K2CoO2F (P-3m1)

This crystal was modelled from Li2RhO2F (P-3m1) by replacing Li by K, then replacing Rh by Co.

How was it computed?
Structure relaxed by r2SCAN in our DFT code. Relaxed separately: the hybrid HSE06 (our DFT code) and PBEsol (our DFT code).

Computing times, on virtual CPUs of a shared AMD EPYC server
Method | k-points | One run
r2SCAN (our DFT code) | 14×14×5 | 45 s on 1 CPU
PBEsol (our DFT code) | 14×14×5 | 28 s on 1 CPU
r2SCAN+rVV10 (VASP) | 14×14×5 | not given
HSE06 (our DFT code) | 13×13×5 | 52 s on 6 CPUs
RPA@r2SCAN (VASP) | n/a | not given
One run is the wall time to compute the 6-atom cell from scratch, at fixed geometry with those k-points, plus any analysis of its bands, orbitals and charges, which differs between methods. The RPA's time for a cell covers about twenty starts of its program, on the primitive cell and several k-meshes, which count as one run.

A machine-learned potential finds that this structure, once disturbed, distorts and gains at least 65 meV per atom. The properties listed below are for a state with no moment on Co.

Where are the atoms?
The crystal is trigonal (P-3m1). Its primitive cell in POSCAR format:
K2CoO2F
1.0
3.0623 0 0
-1.5312 2.652 0
0 0 9.2608
K O F Co
2 2 1 1
Direct
0.3333 0.6667 0.3074
0.6667 0.3333 0.6926
0.3333 0.6667 0.9011
0.6667 0.3333 0.0989
0 0 0.5
0 0 0

What does the calculation predict?
Property | Method and value
Band gap (eV) | r2SCAN gives 1.70, HSE06 gives 4.00, PBEsol gives 0.86
Formation energy (eV/atom) | r2SCAN gives −1.808, HSE06 gives −1.690, PBEsol gives −1.615
Volume per atom (Å³) | r2SCAN gives 12.54, HSE06 gives 12.55, PBEsol gives 12.40
Bulk modulus (GPa) | HSE06 gives 104, PBEsol gives 102
Harmonic-mean electron mass (m_e) | HSE06 gives 2.435
Shear modulus (GPa) | HSE06 gives 66, PBEsol gives 59

In r2SCAN the gap is indirect; the valence edge is mainly Co d; the conduction edge is mainly Co d. BEEF-vdW in the program VASP disagrees on the harmonic-mean electron mass, giving 4.214 m_e. The machine-learned potential PET-OMat-S disagrees on the bulk modulus, giving 62 GPa. PBEsol+DMFT in the program w2dynamics has no result, as its moments came out too far above those with which the cell was relaxed.

What is known of its stability?
At 0 K, r2SCAN finds no imaginary vibration at the zone centre. The RPA's numerical error is about 5 meV per atom in a crystal with a clear gap and 15 in one without (40 in a magnetic metal), or at times three times that, so it doesn't resolve smaller differences. Its formation energies count from magnetic elements whose own energies can be 0.1 to 0.2 eV per atom off. In RPA@r2SCAN (VASP), at the r2SCAN geometry, this crystal's formation energy from the elements is −1.761 eV/atom.